Ca6SnGeO2 (Pmma)

Ca6SnGeO2 was modelled from Ca3SnO (Pm-3m) by making a 2 + 2 superlattice of Sn and Ge (110) planes.

Structure relaxed by HSE06 in the program VASP. Also run on that structure: r2SCAN+rVV10 (VASP). Relaxed separately: r2SCAN (VASP) and the machine-learned potential SevenNet-l3i5+D3(BJ).

Computing times, on virtual CPUs of a shared Intel Xeon server
Method | k-points | One run
HSE06 (VASP) | 3×2×1 | 26 min on 16 CPUs
r2SCAN (VASP) | 5×4×2 | 3.4 min on 16 CPUs
r2SCAN+rVV10 (VASP) | 5×4×2 | 11 min on 4 CPUs
HSE12s (VASP) | 3×2×1 | 4.9 min on 16 CPUs
SevenNet-l3i5+D3(BJ) | n/a | 1.4 s on 1 CPU
One run is the wall time to compute the 20-atom cell from scratch, at fixed geometry with those k-points, plus any analysis of its bands, orbitals and charges, which differs between methods. Semilocal runs correct the energies, forces and stresses of HSE06 (VASP) for a coarse k-mesh, and a single run's time leaves them out.

In a related crystal, the band gap still moved on a denser k-mesh. The HSE06 k-mesh is coarse, which can put its gap about 0.1 eV off.

The crystal is orthorhombic (Pmma). Its primitive cell in extended XYZ format, in Å:
20
Lattice="4.7781 0 0 0 6.7597 0 0 0 13.5057" pbc="T T T"
O 2.389 3.38 0.03
O 2.389 3.38 6.722
O 2.389 0 3.347
O 2.389 0 10.16
Ca 2.389 1.69 1.688
Ca 2.389 1.69 8.441
Ca 2.389 5.051 5.02
Ca 2.389 5.089 11.862
Ca 2.389 5.07 1.688
Ca 2.389 5.07 8.441
Ca 2.389 1.709 5.02
Ca 2.389 1.671 11.862
Ca 0 3.38 0.06
Ca 0 3.38 6.695
Ca 0 0 3.316
Ca 0 0 10.187
Ge 0 0 0.023
Ge 0 3.38 3.354
Sn 0 0 6.731
Sn 0 3.38 10.151

At 0 K, SevenNet-l3i5+D3(BJ) finds no imaginary vibration in a supercell of 80 atoms.

Property | HSE06 | r2SCAN | SevenNet-l3i5+D3(BJ) | r2SCAN+rVV10
Band gap (eV) | 0.47 | 0.18 | n/a | 0.16
Formation energy (eV/atom) | −1.646 | −1.778 | −1.708 | n/a
Volume per atom (Å³) | 21.81 | 21.73 | 21.26 | n/a
Bulk modulus (GPa) | n/a | n/a | 70 | n/a

In HSE06 the gap is direct in this ordered cell; the valence edge is mainly Sn p and Ge p; the conduction edge is mainly Ca d.